Crystal record: CsKAg4Cl4IBr (Pm)

This crystal was built from CsAg2Cl2I (P21/m; itself made from CsCu2Cl2I by substitution) by replacing 50% of the I by Br in an ordered pattern, then replacing 50% of the Cs by K in an ordered pattern.

Our DFT code relaxed the cell in PBEsol, with our DFT code's soft PAW datasets, plane waves to 420 eV, Gaussian smearing of 0.02 eV. That geometry also served for the hybrid HSE06@PBE (GPAW). A copy was also relaxed with the machine-learned potential PET-OMat-S+D3(BJ).

Computing times, on virtual CPUs of a shared Intel Xeon (Granite Rapids) server
Method | k-points | One run
PBEsol (our DFT code) | 4×4×3 | 3.4 min on 1 CPU
r2SCAN+D3(BJ) (VASP) | 4×4×3 | not given
HSE06@PBE (GPAW) | 2×3×2 | not given
PET-OMat-S+D3(BJ) | n/a | under 1 s on 1 CPU
One run is the wall time to compute the 12-atom cell from scratch, at fixed geometry with those k-points, plus any analysis of its bands, orbitals and charges, which differs between methods.

Spin-orbit coupling is left out of the properties listed below, though the crystal holds I. The formation energy's elemental references include the Br2 molecule and the I2 molecule.

Band gap (eV): PBEsol gives 2.09, HSE06@PBE gives 3.38
Formation energy (eV/atom): PBEsol gives −0.941, PET-OMat-S+D3(BJ) gives −1.066
Volume per atom (Å³): PBEsol gives 30.21, PET-OMat-S+D3(BJ) gives 29.32
Bulk modulus (GPa): PBEsol gives 10, PET-OMat-S+D3(BJ) gives 13

In PBEsol the gap is direct.

At 0 K, PBEsol finds a vibration that is very soft or unstable, though PBEsol in the program VASP finds no imaginary vibration at the zone centre.

The crystal is monoclinic (Pm). Its primitive cell in extended XYZ format, in Å:
12
Lattice="-2.5128 0 -7.0007 0 5.6816 0 9.1073 0 -0.0162" pbc="T T T"
Cl 3.316 1.42 -0.987
Cl 5.032 1.42 -4.086
Cl 3.282 4.261 -6.416
Cl 1.608 4.261 -2.872
Ag 1.199 2.849 -0.728
Ag 1.199 5.673 -0.728
Ag 5.416 5.672 -6.194
Ag 5.416 2.85 -6.194
Br 8.068 1.42 -1.547
I -1.327 4.261 -5.292
K 4.667 4.261 -2.32
Cs 1.692 1.42 -4.739